Relaxed structures from a DFT study of interstitial P in GeO2 (P3121)

They can include metastable forms and reference structures, such as a clean host or a free molecule. Learned potentials proposed many of the starting structures, and made any amorphous part.

A periodic cell (24 Ge, 48 O and 1 P atoms, charge -1), relaxed in DD-RSH-CAM:
73
Lattice="-4.9875 -8.6387 0 -9.9751 0 0 0 0 -11.3487" pbc="T T T"
Ge -8.574 -6.254 -11.143
O -9.516 -4.776 -11.004
O -4.165 -4.687 -10.933
O -6.76 -0.327 -10.891
O -1.678 -0.457 -10.808
O -8.934 -7.742 -10.28
O -5.981 -2.799 -10.055
O -13.648 -7.222 -10.009
O -11.258 -3.008 -10.008
Ge -5.14 -4.244 -9.572
Ge -12.655 -8.525 -9.498
Ge -10.204 -4.275 -9.516
Ge -2.76 -0.069 -9.515
O -7.947 -5.734 -9.416
O -11.149 -5.552 -8.868
O -3.673 -1.396 -8.935
O -8.69 -1.144 -8.945
P -6.905 -5.078 -8.494
O -11.665 -8.127 -8.152
O -4.124 -3.934 -8.183
O -9.293 -3.676 -8.18
O -6.775 -8.289 -8.148
Ge -11.071 -6.635 -7.551
Ge -3.574 -2.431 -7.584
Ge -8.631 -2.211 -7.602
Ge -6.117 -6.867 -7.4
O -9.48 -6.898 -6.968
O -1.988 -2.642 -6.974
O -7.029 -2.397 -7.031
O -4.485 -7.153 -6.89
O -4.479 -1.812 -6.252
O -12.003 -6.052 -6.229
O -9.504 -1.67 -6.228
O -6.937 -6.558 -5.875
Ge -11.087 -1.988 -5.658
Ge -6.085 -1.947 -5.678
Ge -13.584 -6.363 -5.641
Ge -8.606 -6.422 -5.565
O -4.324 -4.88 -5.154
O -9.106 -4.85 -5.098
O -1.735 -0.506 -5.087
O -6.619 -0.438 -5.064
O -6.205 -3.072 -4.379
O -11.097 -3.081 -4.338
O -8.856 -7.494 -4.246
O -13.547 -7.318 -4.22
Ge -5.236 -4.362 -3.789
Ge -10.088 -4.342 -3.777
Ge -2.717 -0.033 -3.761
Ge -12.555 -8.612 -3.706
O -3.646 -1.394 -3.312
O -11.092 -5.605 -3.219
O -8.62 -1.224 -3.193
O -6.268 -5.567 -3.147
O -4.214 -3.9 -2.482
O -9.096 -3.832 -2.48
O -11.549 -8.18 -2.391
O -6.731 -8.178 -2.439
Ge -10.942 -6.654 -1.852
Ge -3.584 -2.403 -1.934
Ge -8.558 -2.331 -1.879
Ge -6.166 -6.674 -1.828
O -1.983 -2.608 -1.367
O -4.53 -6.908 -1.346
O -9.344 -6.789 -1.321
O -6.944 -2.512 -1.338
O -4.445 -1.621 -0.679
O -11.966 -6.055 -0.604
O -9.481 -1.769 -0.547
O -6.962 -6.084 -0.44
Ge -13.571 -6.233 -0.072
Ge -6.032 -1.788 -0.068
Ge -11.101 -1.973 -0.015

A periodic cell (24 Ge, 48 O and 1 P atoms, charge +5), relaxed in DD-RSH-CAM:
73
Lattice="-4.9875 -8.6387 0 -9.9751 0 0 0 0 -11.3487" pbc="T T T"
Ge -8.774 -6.605 -11.316
Ge -3.861 -5.708 -11.331
O -4.304 -4.051 -11.128
O -9.331 -5.069 -10.855
O -1.705 -0.629 -10.858
O -6.849 -0.003 -10.897
Ge -4.802 -2.617 -10.432
O -11.184 -3.178 -10.065
O -8.686 -7.644 -9.916
O -4.048 -6.249 -9.655
O -6.245 -2.308 -9.648
Ge -10.178 -4.443 -9.496
Ge -2.709 -0.362 -9.545
Ge -6.995 -0.743 -9.342
O -3.652 -1.901 -9.192
O -11.097 -5.754 -8.86
O -8.548 -1.134 -8.769
O -6.206 -5.975 -8.509
P -4.695 -5.747 -8.385
O -11.091 -8.47 -8.166
O -4.431 -4.245 -8.228
O -9.171 -3.889 -8.234
O -7.059 -8.585 -8.01
Ge -10.778 -6.876 -7.629
Ge -8.732 -2.376 -7.561
Ge -7.235 -6.975 -7.48
Ge -3.71 -2.79 -7.537
O -4.16 -6.537 -7.219
O -9.04 -6.763 -7.042
O -2.128 -2.953 -6.998
O -7.189 -2.669 -6.89
O -4.644 -1.897 -6.473
O -9.74 -1.743 -6.331
O -11.602 -6.374 -6.196
O -6.909 -6.357 -5.925
Ge -13.239 -6.243 -5.696
Ge -6.166 -2.096 -5.667
Ge -1.305 -2.093 -5.703
Ge -8.522 -6.213 -5.3
O -2.115 -0.645 -5.256
O -3.956 -4.776 -5.149
O -9.238 -4.719 -5.054
O -6.563 -0.565 -4.985
O -13.557 -7.35 -4.433
O -6.108 -3.207 -4.379
O -11.268 -3.044 -4.265
O -8.771 -7.371 -4.096
Ge -7.731 -0.074 -3.856
Ge -5.074 -4.448 -3.843
Ge -2.736 -0.079 -3.763
Ge -10.185 -4.229 -3.689
O -6.089 -5.717 -3.304
O -8.821 -1.236 -3.286
O -11.123 -5.581 -3.142
O -3.857 -1.196 -3.063
O -6.539 -8.324 -2.582
O -4.185 -3.928 -2.451
O -9.104 -3.835 -2.42
O -11.864 -8.143 -2.299
Ge -6.162 -6.771 -1.949
Ge -3.578 -2.434 -1.939
Ge -8.543 -2.292 -1.946
Ge -11.327 -6.496 -1.749
O -6.864 -2.075 -1.554
O -2.016 -2.672 -1.337
O -4.68 -6.718 -1.067
O -9.992 -7.388 -1.012
Ge -6.157 -0.608 -0.991
O -7.342 -6.316 -0.797
O -12.201 -5.773 -0.482
O -9.39 -1.828 -0.531
O -4.593 -1.568 -0.544
Ge -10.987 -2.118 -0.052

A periodic cell (24 Ge and 48 O atoms), relaxed in DD-RSH-CAM:
72
Lattice="-4.9875 -8.6387 0 -9.9751 0 0 0 0 -11.3487" pbc="T T T"
Ge -8.614 -6.295 -11.346
Ge -3.633 -6.284 -11.343
Ge -11.126 -1.997 -11.346
Ge -6.128 -1.956 -11.341
O -9.235 -4.794 -10.798
O -4.24 -4.779 -10.793
O -6.737 -0.454 -10.784
O -1.753 -0.491 -10.794
O -13.705 -7.36 -10.006
O -8.685 -7.361 -10.005
O -11.206 -3.061 -10.001
O -6.208 -3.033 -10.004
Ge -5.208 -4.309 -9.453
Ge -2.71 -0.005 -9.451
Ge -12.703 -8.633 -9.448
Ge -10.197 -4.332 -9.45
O -11.192 -5.606 -8.888
O -6.211 -5.583 -8.899
O -8.718 -1.275 -8.905
O -3.731 -1.248 -8.869
O -11.742 -8.176 -8.103
O -6.708 -8.175 -8.129
O -9.216 -3.86 -8.122
O -4.229 -3.847 -8.119
Ge -6.125 -6.665 -7.569
Ge -8.624 -2.351 -7.567
Ge -11.123 -6.678 -7.548
Ge -3.639 -2.345 -7.547
O -9.521 -6.934 -6.997
O -4.521 -6.886 -7.009
O -7.015 -2.564 -7.02
O -2.029 -2.57 -7.007
O -12.005 -6.057 -6.211
O -7.025 -6.068 -6.232
O -9.506 -1.752 -6.22
O -4.523 -1.763 -6.193
Ge -8.626 -6.303 -5.67
Ge -3.639 -6.277 -5.666
Ge -6.141 -1.969 -5.667
Ge -1.138 -1.968 -5.667
O -9.256 -4.798 -5.147
O -4.25 -4.772 -5.118
O -6.736 -0.461 -5.112
O -1.745 -0.462 -5.119
O -13.698 -7.352 -4.329
O -8.696 -7.36 -4.318
O -6.247 -3.052 -4.331
O -11.191 -3.037 -4.324
Ge -12.696 -8.627 -3.776
Ge -10.19 -4.321 -3.787
Ge -5.23 -4.317 -3.782
Ge -2.71 -0.003 -3.773
O -11.198 -5.579 -3.208
O -6.215 -5.608 -3.238
O -8.712 -1.258 -3.218
O -3.711 -1.28 -3.223
O -9.174 -3.861 -2.479
O -11.721 -8.165 -2.44
O -6.72 -8.183 -2.437
O -4.27 -3.847 -2.438
Ge -11.114 -6.665 -1.88
Ge -6.122 -6.672 -1.892
Ge -8.615 -2.353 -1.895
Ge -3.643 -2.353 -1.885
O -9.51 -6.908 -1.329
O -4.516 -6.89 -1.338
O -7.009 -2.564 -1.333
O -2.042 -2.61 -1.331
O -7.012 -6.06 -0.556
O -9.524 -1.774 -0.558
O -12.002 -6.061 -0.537
O -4.521 -1.73 -0.544

A periodic cell (24 Ge, 48 O and 1 P atoms, charge +3), relaxed in HSE06:
73
Lattice="-4.9875 -8.6387 0 -9.9751 0 0 0 0 -11.3487" pbc="T T T"
O -6.687 -0.427 -11
P -4.799 -6.565 -10.764
O -8.994 -4.743 -10.833
O -1.729 -0.624 -10.752
O -4.146 -5.032 -10.667
Ge -12.397 -5.369 -10.549
O -11.479 -3.542 -10.328
O -8.784 -7.389 -10.147
O -13.243 -7.098 -10.147
O -6.534 -2.864 -9.902
Ge -10.025 -4.297 -9.563
Ge -7.559 -0.022 -9.585
Ge -7.77 -8.636 -9.508
O -11.215 -5.609 -9.089
O -8.777 -1.087 -8.959
O -3.824 -1.241 -8.901
O -6.582 -5.329 -8.605
Ge -6.003 -3.721 -8.527
O -11.552 -8.272 -8.215
O -6.766 -8.143 -8.18
O -9.312 -3.697 -8.146
O -4.376 -3.718 -7.972
Ge -11.062 -6.748 -7.583
Ge -8.668 -2.171 -7.609
Ge -6.211 -6.66 -7.5
Ge -3.584 -2.225 -7.495
O -4.514 -6.879 -7.178
O -9.402 -6.748 -7.162
O -6.932 -2.636 -7.207
O -1.927 -2.506 -7.105
O -11.996 -6.067 -6.324
O -9.419 -1.642 -6.166
O -4.485 -1.596 -6.14
O -6.953 -6.134 -6.026
Ge -3.659 -6.32 -5.756
Ge -1.114 -1.899 -5.667
Ge -8.636 -6.261 -5.636
Ge -6.083 -1.976 -5.624
O -4.231 -4.763 -5.252
O -9.25 -4.705 -5.202
O -6.867 -0.511 -5.199
O -1.812 -0.397 -5.178
O -13.776 -7.379 -4.383
O -6.327 -3.174 -4.419
O -8.871 -7.388 -4.338
O -11.261 -2.991 -4.342
Ge -5.233 -4.431 -3.873
Ge -10.254 -4.307 -3.833
Ge -7.792 -0.028 -3.778
Ge -2.812 -0.015 -3.795
O -6.146 -5.806 -3.357
O -11.28 -5.638 -3.386
O -3.898 -1.281 -3.28
O -8.809 -1.298 -3.174
O -4.308 -3.972 -2.485
O -6.753 -8.318 -2.422
O -11.803 -8.178 -2.418
O -9.273 -3.962 -2.437
Ge -11.035 -6.68 -2.024
Ge -3.723 -2.428 -1.993
Ge -6.102 -6.788 -1.945
Ge -8.647 -2.449 -1.874
O -9.384 -6.975 -1.555
O -2.05 -2.656 -1.558
O -6.996 -2.691 -1.387
O -4.602 -6.944 -0.968
O -6.971 -6.014 -0.645
O -11.521 -5.791 -0.583
O -4.457 -1.961 -0.472
O -9.535 -1.96 -0.428
Ge -8.599 -6.315 -0.157
Ge -1.261 -2.095 -0.149
Ge -6.127 -2.034 -0.044

A periodic cell (24 Ge, 48 O and 1 P atoms, charge +2, net moment 1 μB), relaxed in DD-RSH-CAM:
73
Lattice="-4.9875 -8.6387 0 -9.9751 0 0 0 0 -11.3487" pbc="T T T"
O -6.747 -0.57 -10.884
O -4.073 -4.89 -10.8
O -1.635 -0.532 -10.763
Ge -7.695 -5.924 -10.44
O -8.793 -4.643 -10.396
O -13.727 -7.502 -10.131
O -6.18 -3.203 -10.112
O -11.141 -3.116 -10.078
O -8.456 -7.366 -9.961
Ge -5.102 -4.388 -9.527
Ge -7.751 -0.115 -9.508
Ge -10.143 -4.296 -9.359
Ge -2.639 -0.155 -9.436
O -11.108 -5.682 -9.058
O -6.327 -5.689 -9.12
O -8.703 -1.415 -8.96
O -3.733 -1.379 -8.971
O -11.761 -8.218 -8.219
O -6.693 -8.28 -8.077
O -4.278 -3.939 -8.115
O -9.418 -3.834 -7.882
Ge -11.158 -6.708 -7.669
Ge -6.238 -6.728 -7.556
Ge -3.666 -2.403 -7.576
Ge -8.673 -2.341 -7.497
O -9.578 -6.977 -7.066
O -4.605 -6.755 -7.113
O -2.046 -2.52 -7.05
O -7.059 -2.629 -7.017
O -12.07 -6.008 -6.394
O -7.181 -5.965 -6.368
O -4.553 -1.759 -6.273
O -9.548 -1.593 -6.225
Ge -3.668 -6.21 -5.757
Ge -8.76 -6.285 -5.728
Ge -6.157 -1.965 -5.711
Ge -1.189 -1.854 -5.712
O -6.794 -0.438 -5.278
O -9.494 -4.833 -5.202
O -4.275 -4.718 -5.178
O -1.775 -0.346 -5.134
O -13.648 -7.272 -4.41
O -11.28 -2.924 -4.368
O -8.753 -7.291 -4.349
O -6.222 -2.978 -4.327
Ge -12.672 -8.584 -3.901
Ge -7.747 -8.555 -3.794
Ge -5.215 -4.265 -3.809
Ge -10.279 -4.194 -3.837
O -6.217 -5.546 -3.257
O -8.728 -1.145 -3.262
O -3.759 -1.194 -3.232
O -11.261 -5.235 -2.817
O -11.522 -8.257 -2.667
O -9.125 -3.776 -2.635
O -4.21 -3.831 -2.477
O -6.898 -8.058 -2.375
Ge -8.571 -2.291 -2.004
Ge -3.598 -2.322 -1.953
Ge -6.126 -6.608 -1.923
O -4.496 -6.942 -1.47
O -6.972 -2.602 -1.455
O -1.992 -2.511 -1.402
O -9.726 -6.394 -1.284
P -10.828 -5.251 -1.294
Ge -10.747 -7.875 -1.206
O -11.954 -6.417 -0.7
O -9.43 -1.783 -0.603
O -4.512 -1.76 -0.586
O -6.733 -5.874 -0.474
Ge -13.625 -6.421 -0.096
Ge -6.111 -2.111 -0.075
Ge -11.031 -2.018 -0.048
